Li2VOF5 (P31)

The starting structure is Materials Project mp-757198.

VASP relaxed the atoms and the lattice in PBE+U, with PBE PAW potentials (Li_sv, O, F, V_pv), a 520 eV cutoff, Gaussian smearing of 0.05 eV, U = 3.25 eV on V d and 5×5×2 k-points along the computed cell's own vectors. r2SCAN was run once at that geometry, with no U, from the same starting spins. The spins are collinear and spin–orbit coupling is left out, so no moment has an orbital part. An atom's moment is the part within a sphere round it, so the atoms' moments needn't add up to the cell's.

Computing times, on virtual CPUs of a shared Intel Xeon server
Method | k-points | Work | Runs | Total CPU time
PBE+U (VASP) | 5×5×2 | 1 cell of 27 atoms, relaxed | 3 | 2.2 h
r2SCAN (VASP) | 5×5×2 | 1 cell of 27 atoms, fixed geometry | 1 | 82 min
A total includes any relaxation, mostly from another method's geometry, and further runs for band edges, spin states, other properties or references, whose cells and meshes can differ.

The PBE+U formation energy is against the pure elements, each relaxed by the same method but with no U on V. It includes the fitted corrections of Wang et al. (2021) that the Materials Project uses: −0.687 eV for each O, −0.462 eV for each F and −1.700 eV for each V. In a test on known compounds, such values lay typically 0.05 eV per atom from measured enthalpies, and over 0.18 in one case of ten. It doesn't show whether the crystal is stable against other compounds.

The crystal is trigonal, P31 (No. 144), with a = 4.961 Å, c = 13.418 Å. These and the sites are of the conventional cell, and the computed one has 27 atoms.

Element | Site | Position | Spin moment in PBE+U (μB) | Spin moment in r2SCAN (μB)
Li | 3a | 0.6636, 0.3371, 0.1763 | 0.00 | 0.00
Li | 3a | 0.0190, 0.0122, 0.5093 | 0.00 | 0.00
O | 3a | 0.0445, 0.3860, 0.0741 | 0.00 | 0.00
F | 3a | 0.3150, 0.3537, 0.2482 | 0.00 | 0.00
F | 3a | 0.0310, 0.6533, 0.5830 | 0.00 | 0.00
F | 3a | 0.0077, 0.6601, 0.2487 | 0.00 | 0.00
F | 3a | 0.0064, 0.3512, 0.4102 | 0.00 | 0.00
F | 3a | 0.0320, 0.3474, 0.7446 | 0.00 | 0.00
V | 3a | 0.3165, 0.6562, 0.0057 | 0.00 | 0.00

Net spin moment of the 27-atom cell: PBE+U gives 0.00 μB, r2SCAN gives 0.00 μB
Formation energy: PBE+U gives −2.956 eV/atom
Volume: PBE+U gives 10.59 Å³ per atom

In PBE+U the state given has no atom with a moment of 0.1 μB or more, and a gap at the computed k-points. Its spins started with sizes of 3 μB on V. The crystal was first relaxed from a start with parallel spins, and one other pattern of signs was then tried at that geometry. That ended with much the same moments as the first. An order that wasn't tried may lie lower. The relaxation kept the symmetry of the atoms and their starting spins. Any distortions of under 0.02 Å were then averaged out.